Crystal record: Ca2AgAuP2 (P-6m2)

This crystal was derived from Sr2AgAuBi2 (P-6m2; itself made from SrAgBi by substitution) by replacing Bi by P, then replacing Sr by Ca.

How was it computed?
The geometry is from PBE (VASP, 500 eV cutoff) under symmetry constraints. Values from the machine-learned potential PET-OMat-S follow a separate relaxation.

Computing times, on virtual CPUs of a shared server
Method | k-points | One run
PBE (VASP) | 9×9×4 | 1.9 min on 2 CPUs
r2SCAN (VASP) | 9×9×4 | 6.9 min on 1 CPU
PET-OMat-S | n/a | under 1 s on 1 CPU
One run is the wall time to compute the 6-atom cell from scratch, at fixed geometry with those k-points, plus any analysis of its bands, orbitals and charges, which differs between methods.

The density of states is a broadened average over interpolated bands, and can be 20% or more from the value at the Fermi level itself. The orbitals' densities at the program's own Fermi level add up to more than the PBE density of states. Two such values in three are over 10% too low, and some by half. The formation energy's elemental references include orthorhombic P.

What does the calculation predict?
Property | Method and value
Formation energy (eV/atom) | PBE gives −0.824, PET-OMat-S gives −0.819
Volume per atom (Å³) | PBE gives 21.23, PET-OMat-S gives 21.22
Bulk modulus (GPa) | PET-OMat-S gives 68
Density of states at E_F (states/eV per atom) | PBE gives 0.04

It has no band gap in PBE. Local-orbital LDA in the program SIESTA disagrees on the volume per atom, giving 19.54 Å³.

What is known of its stability?
At 0 K, PET-OMat-S finds no imaginary vibration in a supercell of 24 atoms.

Where are the atoms?
The crystal is hexagonal (P-6m2). Its primitive cell in extended XYZ format, in Å:
6
Lattice="4.314 0 0 -2.157 3.736 0 0 0 7.9016" pbc="T T T"
Ca 2.157 1.245 5.926
Ca 2.157 1.245 1.975
Ag 0 0 0
Au 0 2.491 3.951
P 0 0 3.951
P 0 2.491 0